Triclinic Sr6Co3NiO12 from first principles

The starting structure is that of Ca6FeCo3O12 (C2), with Ca replaced by Sr, and Fe replaced by Ni.

Method
VASP relaxed the atoms and the lattice in PBE+U, with PBE PAW potentials (O, Co, Ni_pv, Sr_sv), a 520 eV cutoff, Gaussian smearing of 0.05 eV, U = 3.32 eV on Co d, U = 6.2 eV on Ni d and 4×4×4 k-points along the computed cell's own vectors. r2SCAN was run once at that geometry, with no U, from the same starting spins. The spins are collinear and spin–orbit coupling is left out, so no moment has an orbital part. An atom's moment is the part within a sphere round it, so the atoms' moments needn't add up to the cell's. In a test, such moments on V to Ni lay typically 0.2 to 0.4 μB from measured ordered moments.

Computing times, on virtual CPUs of a shared server
Method | k-points | Work | Runs | Total CPU time
PBE+U (VASP) | 4×4×4 | 1 cell of 22 atoms, relaxed | 43 | 93 h
r2SCAN (VASP) | 4×4×4 | 1 cell of 22 atoms, fixed geometry | 1 | 14 h
A total includes any relaxation, mostly from another method's geometry, and further runs for band edges, spin states, other properties or references, whose cells and meshes can differ.

The relaxed crystal lies within 0.1 Å of the higher symmetry C2. In a test of crystals so near a higher symmetry, about one in twenty had stopped over 1 meV per atom short of its minimum. The PBE+U formation energy is against the pure elements, each relaxed by the same method but with no U on Co or Ni. It includes the fitted corrections of Wang et al. (2021) that the Materials Project uses: −0.687 eV for each O, −1.638 eV for each Co and −2.541 eV for each Ni. In a test on known compounds, such values lay typically 0.05 eV per atom from measured enthalpies, and over 0.18 in one case of ten. It doesn't show whether the crystal is stable against other compounds.

Results
Property | Method and value
Net spin moment of the 22-atom cell | PBE+U gives 7.00 μB, r2SCAN gives 7.00 μB
Formation energy | PBE+U gives −2.323 eV/atom
Volume | PBE+U gives 13.14 Å³ per atom

In PBE+U the state given has parallel spins, and a gap at the computed k-points. Its spins started with sizes of 0.6 μB on Co and 1 μB on Ni. The crystal was relaxed from a start with parallel spins. No other order was tried, so the true one is left open. While the symmetry was kept, the lowest of these states had partly filled d levels and no gap. So it was relaxed again with no symmetry, which lets the d orbitals fill otherwise. That lowered it by 43 meV per atom, and gave the structure and values here. The orders weren't compared again. Any distortions of under 0.02 Å were then averaged out. The crystal started in the space group C2 and ended in P1. That change may belong to this one state at 0 K, and need not be seen in a sample.

Structure
The crystal is triclinic (P1). Its 22-atom cell in POSCAR format:
Sr6Co3NiO12
1.0
4.5726 -4.8036 -0.0125
4.5501 4.7825 -0.0301
-0.4463 -0.011 6.6154
O Co Ni Sr
12 3 1 6
Direct
0.0412 0.2246 0.1652
0.7266 0.4104 0.2867
0.9117 0.5343 0.971
0.5406 0.9146 0.4736
0.4167 0.7219 0.788
0.2228 0.0354 0.6639
0.9634 0.7747 0.332
0.2772 0.5841 0.2134
0.0867 0.4643 0.5285
0.4577 0.0846 0.0245
0.5859 0.2764 0.709
0.7768 0.9615 0.8379
0.001 0.4982 0.2498
0.5005 0.9996 0.7505
0.7497 0.253 0.9912
0.2498 0.7482 0.5004
0.1147 0.8843 0.9979
0.3865 0.249 0.3641
0.7504 0.6149 0.634
0.6152 0.7502 0.1343
0.2503 0.3841 0.864
0.8863 0.1141 0.4981

Spin moments in μB, in the same order of atoms:
PBE+U: 0.04 0.04 0.02 0.01 0.01 0.01 0.04 0.03 0.00 0.03 0.03 0.02 1.04 1.08 2.70 1.78 0.00 0.00 0.00 0.00 0.00 0.00
r2SCAN: 0.11 0.10 0.08 0.06 0.06 0.05 0.11 0.09 0.04 0.09 0.09 0.09 0.74 0.72 2.77 1.67 0.00 0.00 0.00 0.00 0.00 0.00